Relaxed structures: RuTlTeO6

One point defect at a time was put into RuTlTeO6: Cu interstitial; Li interstitial; He interstitial. The perfect cell has 27 atoms. Its lattice was held, and the atoms relaxed.

A neutral Cu interstitial in RuTlTeO6 (P312), 27-atom cell, spin-polarized, relaxed in PBEsol:
{"group": "R32", "cell": {"a": 9.103, "c": 15.273}, "sites": [["Cu", "3b", 0, 0, 0.5], ["O", "18f", 0.0783, 0.2034, 0.928], ["O", "18f", 0.0803, 0.2059, 0.2584], ["O", "18f", 0.0829, 0.2025, 0.5956], ["Ru", "3a", 0, 0, 0], ["Ru", "6c", 0, 0, 0.3267], ["Te", "9d", 0, 0.3341, 0], ["Tl", "9e", 0, 0.6516, 0.5]]}

A neutral Li interstitial in RuTlTeO6 (P312), 27-atom cell, spin-polarized, relaxed in PBEsol:
{"group": "R32", "cell": {"a": 9.103, "c": 15.273}, "sites": [["Li", "3b", 0, 0, 0.5], ["O", "18f", 0.077, 0.2033, 0.928], ["O", "18f", 0.0779, 0.2048, 0.2588], ["O", "18f", 0.079, 0.2006, 0.5953], ["Ru", "3a", 0, 0, 0], ["Ru", "6c", 0, 0, 0.3283], ["Te", "9d", 0, 0.3344, 0], ["Tl", "9e", 0, 0.6534, 0.5]]}

A neutral He interstitial in RuTlTeO6 (P312), 27-atom cell, spin-polarized, relaxed in PBEsol:
{"group": "R32", "cell": {"a": 9.103, "c": 15.273}, "sites": [["He", "3b", 0, 0, 0.5], ["O", "18f", 0.074, 0.5342, 0.0934], ["O", "18f", 0.0791, 0.5371, 0.4282], ["O", "18f", 0.0794, 0.5381, 0.7613], ["Ru", "9e", 0, 0.3316, 0.5], ["Te", "9e", 0, 0.6651, 0.5], ["Tl", "3a", 0, 0, 0], ["Tl", "6c", 0, 0, 0.3285]]}
